Relaxed structures: FeSO4

One point defect at a time was put into FeSO4: O vacancy (2-fold site); Fe-on-S antisite; Fe vacancy. The perfect cell has 36 atoms. Its lattice was held, and the atoms relaxed.

FeSO4 (Cmcm), spin-polarized, relaxed in r2SCAN:
{"group": "Cmcm", "cell": {"a": 5.266, "b": 7.984, "c": 6.578}, "sites": [["Fe", "4a", 0, 0, 0], ["O", "8f", 0, 0.2468, 0.5644], ["O", "8g", 0.232, 0.4565, 0.75], ["S", "4c", 0, 0.3483, 0.75]]}

A neutral O vacancy (2-fold site) in FeSO4 (Cmcm), 36-atom cell, spin-polarized, relaxed in r2SCAN:
35
Lattice="2.6332 -3.9922 6.5778 2.6332 3.9922 6.5778 -5.2664 0 6.5778" pbc="T T T"
Fe 0.035 0.014 3.318
O 1.396 -0.401 4.906
O -1.405 -0.334 4.951
O 0.055 1.99 6.114
Fe 2.633 -3.958 6.577
Fe 0.073 -0.006 6.559
O 2.654 2.057 7.05
O -0.048 -1.977 7.053
O -3.842 0.328 8.218
O -1.396 0.329 8.209
S -2.618 1.196 8.223
O 1.173 -3.647 8.277
S -0.042 -2.781 8.274
O 1.419 0.386 8.258
S 2.652 1.229 8.257
O -0.081 -1.974 9.499
O -2.619 1.983 9.456
O 2.714 2.017 9.493
Fe -0.039 0.017 9.89
O 2.609 -1.989 10.251
O 0.027 2.002 10.264
S -2.638 -1.338 11.416
O 3.869 -0.313 11.437
S 2.637 -1.188 11.477
O -1.398 -0.412 11.483
O 1.427 -0.317 11.518
S 0.008 2.798 11.494
O -1.209 3.684 11.47
O -0.033 1.972 12.702
O -2.648 -2.03 12.76
Fe -0.075 -0.018 13.131
O 0.021 -1.976 13.586
O -1.404 0.338 14.824
O 1.354 0.348 14.863
Fe 0.004 -0.013 16.45

A neutral Fe-on-S antisite in FeSO4 (Cmcm), 36-atom cell, spin-polarized, relaxed in r2SCAN:
{"group": "C2", "cell": {"a": 14.171, "b": 7.984, "c": 8.426, "beta": 119.5}, "sites": [["Fe", "2a", 0, 0.5717, 0], ["Fe", "4c", 0.0869, 0.4156, 0.4128], ["Fe", "4c", 0.0882, 0.9144, 0.9151], ["Fe", "4c", 0.2473, 0.4139, 0.2521], ["O", "4c", 0.0611, 0.6679, 0.4376], ["O", "4c", 0.0793, 0.8829, 0.6491], ["O", "4c", 0.0793, 0.694, 0.9231], ["O", "4c", 0.0837, 0.9671, 0.166], ["O", "4c", 0.0846, 0.3724, 0.6704], ["O", "4c", 0.1, 0.4439, 0.2005], ["O", "4c", 0.1023, 0.1642, 0.8919], ["O", "4c", 0.1084, 0.1616, 0.4016], ["O", "4c", 0.2264, 0.167, 0.7701], ["O", "4c", 0.2326, 0.1615, 0.2748], ["O", "4c", 0.2351, 0.3833, 0.9812], ["O", "4c", 0.237, 0.9398, 0.4705], ["S", "2b", 0, 0.7689, 0.5], ["S", "4c", 0.1633, 0.267, 0.8294], ["S", "4c", 0.1653, 0.0632, 0.3284]]}

A neutral Fe-on-S antisite in FeSO4 (Cmcm), 36-atom cell, spin-polarized, relaxed in PBEsol (doubtful):
{"group": "C2", "cell": {"a": 13.495, "b": 8.017, "c": 8.197, "beta": 115.56}, "sites": [["Fe", "2b", 0, 0.7303, 0.5], ["Fe", "4c", 0.085, 0.5829, 0.9104], ["Fe", "4c", 0.0888, 0.0755, 0.4152], ["Fe", "4c", 0.2479, 0.5808, 0.7492], ["O", "4c", 0.0643, 0.8336, 0.9313], ["O", "4c", 0.075, 0.8607, 0.4271], ["O", "4c", 0.0777, 0.0493, 0.1469], ["O", "4c", 0.0863, 0.5399, 0.174], ["O", "4c", 0.0885, 0.1279, 0.6751], ["O", "4c", 0.0945, 0.613, 0.6885], ["O", "4c", 0.0983, 0.3296, 0.3965], ["O", "4c", 0.1038, 0.332, 0.9035], ["O", "4c", 0.2314, 0.3326, 0.2681], ["O", "4c", 0.2344, 0.5503, 0.4788], ["O", "4c", 0.2361, 0.3314, 0.7699], ["O", "4c", 0.2398, 0.1138, 0.977], ["S", "2a", 0, 0.9354, 0], ["S", "4c", 0.163, 0.4327, 0.3301], ["S", "4c", 0.1663, 0.231, 0.8301]]}

A neutral Fe vacancy in FeSO4 (Cmcm), 36-atom cell, spin-polarized, relaxed in r2SCAN:
{"group": "P-1", "cell": {"a": 7.984, "b": 8.133, "c": 8.426, "alpha": 115.41, "beta": 90.0, "gamma": 119.4}, "sites": [["Fe", "1g", 0, 0.5, 0.5], ["Fe", "2i", 0.1643, 0.825, 0.3245], ["Fe", "2i", 0.3395, 0.1751, 0.1592], ["O", "2i", 0.0451, 0.5175, 0.7597], ["O", "2i", 0.0529, 0.1188, 0.6919], ["O", "2i", 0.0815, 0.1401, 0.1971], ["O", "2i", 0.1148, 0.8341, 0.5857], ["O", "2i", 0.2027, 0.8312, 0.0714], ["O", "2i", 0.2484, 0.5341, 0.9855], ["O", "2i", 0.2658, 0.5524, 0.494], ["O", "2i", 0.2708, 0.1248, 0.899], ["O", "2i", 0.3857, 0.1682, 0.4138], ["O", "2i", 0.3895, 0.7848, 0.3577], ["O", "2i", 0.3985, 0.784, 0.8618], ["O", "2i", 0.4676, 0.5109, 0.2875], ["S", "2i", 0.0895, 0.9898, 0.7493], ["S", "2i", 0.229, 0.6617, 0.9219], ["S", "2i", 0.4308, 0.6661, 0.426]]}

A neutral Fe vacancy in FeSO4 (Cmcm), 36-atom cell, spin-polarized, relaxed in PBEsol (doubtful: it relaxed to a cell whose proportions differ from the given one's by over 8%):
{"group": "P-1", "cell": {"a": 7.849, "b": 7.849, "c": 8.197, "alpha": 68.23, "beta": 68.23, "gamma": 61.43}, "sites": [["Fe", "1a", 0, 0, 0], ["Fe", "2i", 0.162, 0.1652, 0.1749], ["Fe", "2i", 0.3385, 0.3376, 0.3411], ["O", "2i", 0.0272, 0.956, 0.2632], ["O", "2i", 0.0999, 0.6051, 0.8542], ["O", "2i", 0.1131, 0.599, 0.3587], ["O", "2i", 0.1264, 0.2002, 0.4298], ["O", "2i", 0.217, 0.1221, 0.9116], ["O", "2i", 0.2196, 0.737, 0.9958], ["O", "2i", 0.2215, 0.7569, 0.4913], ["O", "2i", 0.2867, 0.3835, 0.0828], ["O", "2i", 0.3518, 0.2754, 0.6044], ["O", "2i", 0.4312, 0.943, 0.1866], ["O", "2i", 0.4339, 0.9193, 0.6916], ["O", "2i", 0.4566, 0.5272, 0.7879], ["S", "2i", 0.0704, 0.7718, 0.4234], ["S", "2i", 0.2661, 0.5673, 0.9248], ["S", "2i", 0.3982, 0.0933, 0.7504]]}
